Relaxed structures: Pd2Ni5

The amount of Co in Pd2Ni5 was varied, by putting it in place of one Ni atom (site 1 of 3) in cells of 28 and 7 atoms. In each cell the atoms and the lattice relaxed.

Pd2Ni5 (R-3m), spin-polarized, relaxed in PBEsol:
{"group": "R-3m", "cell": {"a": 2.579, "c": 42.999}, "sites": [["Ni", "3b", 0, 0, 0.5], ["Ni", "6c", 0, 0, 0.2113], ["Ni", "6c", 0, 0, 0.3554], ["Pd", "6c", 0, 0, 0.0721]]}

Co substituting for Ni (site 1 of 3) in Pd2Ni5 (R-3m), 5% Co, spin-polarized, relaxed in PBEsol:
{"group": "R3m", "cell": {"a": 5.161, "c": 42.97}, "sites": [["Co", "3a", 0, 0, 0.1448], ["Ni", "3a", 0, 0, 0], ["Ni", "3a", 0, 0, 0.2887], ["Ni", "3a", 0, 0, 0.7111], ["Ni", "3a", 0, 0, 0.8555], ["Ni", "9b", 0.0002, 0.5001, 0.7113], ["Ni", "9b", 0.0005, 0.5003, 0], ["Ni", "9b", 0.0012, 0.5006, 0.8554], ["Ni", "9b", 0.1667, 0.3334, 0.4779], ["Ni", "9b", 0.1669, 0.3338, 0.6221], ["Pd", "3a", 0, 0, 0.4279], ["Pd", "3a", 0, 0, 0.5722], ["Pd", "9b", 0, 0.5, 0.5721], ["Pd", "9b", 0.1667, 0.3335, 0.7613]]}

Co substituting for Ni (site 1 of 3) in Pd2Ni5 (R-3m), 20% Co, spin-polarized, relaxed in PBEsol:
7
Lattice="1.2882 2.2313 0 -1.2882 2.2313 0 0 -1.4875 14.3687" pbc="T T T"
Co 0 1.488 0.952
Pd 0 0 3.106
Ni 0 2.975 5.264
Ni 0 1.488 7.186
Ni 0 0 9.103
Pd 0 2.975 11.256
Ni 0 1.488 13.424
